Computed properties of Rb2WClI2Br3 (Fmm2)

This crystal was modelled from Rb2WClBr5 (I4mm) by replacing 40% of the Br by I in an ordered pattern.

Method
r2SCAN: meta-GGA DFT (our DFT code), gave the structure
PBEsol: plane-wave DFT (our DFT code), relaxed for itself
PET-MAD-S 1.6: machine-learned potential, relaxed for itself
mBEEF: meta-GGA DFT (VASP), relaxed for itself

Computing times, on virtual CPUs of a shared AMD EPYC server
Method | k-points | One run
r2SCAN (our DFT code) | 6×6×6 | 2.6 min on 1 CPU
r2SCAN (VASP) | 6×6×6 | not given
PBEsol (our DFT code) | 6×6×6 | 92 s on 1 CPU
mBEEF (VASP) | 6×6×6 | not given
HSE06 (our DFT code) | 6×6×6 | 3.6 min on 8 CPUs
PET-MAD-S 1.6 | n/a | under 1 s on 1 CPU
One run is the wall time to compute the 9-atom cell from scratch, at fixed geometry with those k-points, plus any analysis of its bands, orbitals and charges, which differs between methods.

The formation energy's elemental references include the Br2 molecule and the I2 molecule. mBEEF is a meta-GGA that was fitted to molecules, solids and adsorption together. The density of states is a broadened average over interpolated bands, and can be 20% or more from the value at the Fermi level itself.

Structure
The crystal is orthorhombic (Fmm2). Its primitive cell in POSCAR format:
Rb2WClI2Br3
1.0
-3.8887 3.8887 5.2271
3.8887 -3.8887 5.2271
3.8766 3.8766 -5.2271
Cl Br I Rb W
1 3 2 2 1
Direct
0.9758 0.9758 0
0.5108 0.5108 0
0.9828 0.9828 0.4641
0.5188 0.5188 0.5359
0.9999 0.4989 0
0.4989 0.9999 0
0.4992 0.9992 0.5
0.9992 0.4992 0.5
0.7511 0.7511 0

Properties
Formation energy (eV/atom): r2SCAN gives −1.221, PBEsol gives −1.099, PET-MAD-S 1.6 gives −1.230, mBEEF gives −1.119
Volume per atom (Å³): r2SCAN gives 35.02, PBEsol gives 33.07, PET-MAD-S 1.6 gives 34.35, mBEEF gives 36.61
Density of states within 0.4 eV of E_F (states/eV per atom): r2SCAN gives 0.80, PBEsol gives 0.78, mBEEF gives 0.85

It has no band gap in r2SCAN, and the states at the Fermi level are mainly W d.

Stability
At 0 K, PBEsol finds a vibration that is very soft or unstable.